Relaxed structures: TaNbSb2O10

Biaxial strain was applied to TaNbSb2O10 in the (100) plane. Positive strain is tensile. Indices refer to the conventional cell of the ordered crystal (Pm). The atoms and the rest of the lattice relaxed, so that the only stress is the imposed one.

TaNbSb2O10 (Pm), relaxed in PBEsol (VASP):
{"group": "Pm", "cell": {"a": 3.864, "b": 3.827, "c": 13.032, "beta": 91.9}, "sites": [["Nb", "1a", 0.7522, 0, 0.1078], ["O", "1a", 0.2246, 0, 0.7495], ["O", "1a", 0.2394, 0, 0.4379], ["O", "1a", 0.2634, 0, 0.0606], ["O", "1a", 0.7199, 0, 0.2491], ["O", "1a", 0.7446, 0, 0.9379], ["O", "1a", 0.7572, 0, 0.5608], ["O", "1b", 0.2433, 0.5, 0.8934], ["O", "1b", 0.2917, 0.5, 0.6011], ["O", "1b", 0.7382, 0.5, 0.3923], ["O", "1b", 0.8014, 0.5, 0.1028], ["Sb", "1a", 0.2395, 0, 0.8998], ["Sb", "1a", 0.7344, 0, 0.3997], ["Ta", "1a", 0.2503, 0, 0.6073]]}

TaNbSb2O10 (Pm), -1.5% biaxial strain in the (100) plane, relaxed in PBEsol (VASP):
{"group": "Pm", "cell": {"a": 3.901, "b": 3.77, "c": 12.837, "beta": 93.29}, "sites": [["Nb", "1a", 0.7576, 0, 0.107], ["O", "1a", 0.191, 0, 0.7486], ["O", "1a", 0.2306, 0, 0.4366], ["O", "1a", 0.2726, 0, 0.0605], ["O", "1a", 0.6914, 0, 0.2481], ["O", "1a", 0.7405, 0, 0.9368], ["O", "1a", 0.7622, 0, 0.5605], ["O", "1b", 0.2518, 0.5, 0.8933], ["O", "1b", 0.3271, 0.5, 0.6042], ["O", "1b", 0.7362, 0.5, 0.3922], ["O", "1b", 0.8376, 0.5, 0.1059], ["Sb", "1a", 0.2302, 0, 0.9001], ["Sb", "1a", 0.721, 0, 0.3998], ["Ta", "1a", 0.2503, 0, 0.6065]]}

TaNbSb2O10 (Pm), -0.75% biaxial strain in the (100) plane, relaxed in PBEsol (VASP):
{"group": "Pm", "cell": {"a": 3.883, "b": 3.798, "c": 12.933, "beta": 92.58}, "sites": [["Nb", "1a", 0.7529, 0, 0.1073], ["O", "1a", 0.2111, 0, 0.7492], ["O", "1a", 0.237, 0, 0.4372], ["O", "1a", 0.266, 0, 0.0607], ["O", "1a", 0.7085, 0, 0.2488], ["O", "1a", 0.7405, 0, 0.9372], ["O", "1a", 0.7618, 0, 0.5609], ["O", "1b", 0.241, 0.5, 0.8935], ["O", "1b", 0.3115, 0.5, 0.6021], ["O", "1b", 0.7378, 0.5, 0.3925], ["O", "1b", 0.8165, 0.5, 0.1036], ["Sb", "1a", 0.2335, 0, 0.9001], ["Sb", "1a", 0.73, 0, 0.4], ["Ta", "1a", 0.252, 0, 0.6069]]}

TaNbSb2O10 (Pm), +0.75% biaxial strain in the (100) plane, relaxed in PBEsol (VASP):
{"group": "Pm", "cell": {"a": 3.845, "b": 3.856, "c": 13.13, "beta": 91.11}, "sites": [["Nb", "1a", 0.7552, 0, 0.1083], ["O", "1a", 0.238, 0, 0.4385], ["O", "1a", 0.2408, 0, 0.7496], ["O", "1a", 0.2646, 0, 0.0604], ["O", "1a", 0.7296, 0, 0.2493], ["O", "1a", 0.7475, 0, 0.5607], ["O", "1a", 0.7531, 0, 0.9386], ["O", "1b", 0.2528, 0.5, 0.8931], ["O", "1b", 0.2609, 0.5, 0.6006], ["O", "1b", 0.7351, 0.5, 0.392], ["O", "1b", 0.7911, 0.5, 0.1027], ["Sb", "1a", 0.2501, 0, 0.8993], ["Sb", "1a", 0.7353, 0, 0.3992], ["Ta", "1a", 0.246, 0, 0.6077]]}

TaNbSb2O10 (Pm), +1.5% biaxial strain in the (100) plane, relaxed in PBEsol (VASP):
{"group": "Pm", "cell": {"a": 3.827, "b": 3.885, "c": 13.229, "beta": 90.57}, "sites": [["Nb", "1a", 0.7553, 0, 0.1086], ["O", "1a", 0.2402, 0, 0.4393], ["O", "1a", 0.2495, 0, 0.7495], ["O", "1a", 0.2618, 0, 0.06], ["O", "1a", 0.7384, 0, 0.2492], ["O", "1a", 0.7443, 0, 0.5602], ["O", "1a", 0.7557, 0, 0.9391], ["O", "1b", 0.2457, 0.5, 0.6018], ["O", "1b", 0.2558, 0.5, 0.8925], ["O", "1b", 0.7371, 0.5, 0.3916], ["O", "1b", 0.7773, 0.5, 0.1029], ["Sb", "1a", 0.2541, 0, 0.8985], ["Sb", "1a", 0.739, 0, 0.3985], ["Ta", "1a", 0.2457, 0, 0.6082]]}

TaNbSb2O10 (Pm), +1.5% biaxial strain in the (100) plane, other dimensions held, relaxed in PBEsol (VASP):
{"group": "Pm", "cell": {"a": 3.864, "b": 3.885, "c": 13.227, "beta": 91.92}, "sites": [["Nb", "1a", 0.7557, 0, 0.1084], ["O", "1a", 0.24, 0, 0.7492], ["O", "1a", 0.2401, 0, 0.4391], ["O", "1a", 0.2634, 0, 0.0601], ["O", "1a", 0.7338, 0, 0.249], ["O", "1a", 0.7471, 0, 0.9389], ["O", "1a", 0.7553, 0, 0.5604], ["O", "1b", 0.2396, 0.5, 0.8925], ["O", "1b", 0.2738, 0.5, 0.6019], ["O", "1b", 0.732, 0.5, 0.3916], ["O", "1b", 0.7876, 0.5, 0.1033], ["Sb", "1a", 0.2427, 0, 0.8989], ["Sb", "1a", 0.7358, 0, 0.399], ["Ta", "1a", 0.2531, 0, 0.6079]]}
